Relaxed structures: Ag2Te

Biaxial strain was applied to Ag2Te in the (001) plane. Positive strain is tensile. The atoms and the rest of the lattice relaxed, so that the only stress is the imposed one.

Ag2Te (P21/c), +1.5% biaxial strain in the (001) plane, relaxed in PBE (VASP):
{"group": "P2_1/c", "cell": {"a": 8.136, "b": 4.598, "c": 9.04, "beta": 122.48}, "sites": [["Ag", "4e", 0.0302, 0.1211, 0.658], ["Ag", "4e", 0.3345, 0.6511, 0.8486], ["Te", "4e", 0.2739, 0.1513, 0.0329]]}

Ag2Te (P21/c), +3% biaxial strain in the (001) plane, relaxed in PBE (VASP):
{"group": "P2_1/c", "cell": {"a": 8.257, "b": 4.666, "c": 8.929, "beta": 122.68}, "sites": [["Ag", "4e", 0.0282, 0.1073, 0.6605], ["Ag", "4e", 0.3368, 0.659, 0.8544], ["Te", "4e", 0.2744, 0.1572, 0.0358]]}

Ag2Te (P21/c), +4.5% biaxial strain in the (001) plane, relaxed in PBE (VASP):
{"group": "P2_1/c", "cell": {"a": 8.309, "b": 4.734, "c": 8.774, "beta": 121.33}, "sites": [["Ag", "4e", 0.0288, 0.0708, 0.3611], ["Ag", "4e", 0.342, 0.6636, 0.4783], ["Te", "4e", 0.2753, 0.1628, 0.2367]]}

Ag2Te (P21/c), +4.5% biaxial strain in the (001) plane, other dimensions held, relaxed in PBE (VASP):
{"group": "P2_1/c", "cell": {"a": 8.377, "b": 4.734, "c": 9.241, "beta": 123.02}, "sites": [["Ag", "4e", 0.0346, 0.0848, 0.6652], ["Ag", "4e", 0.3393, 0.6557, 0.8654], ["Te", "4e", 0.2713, 0.1687, 0.0291]]}
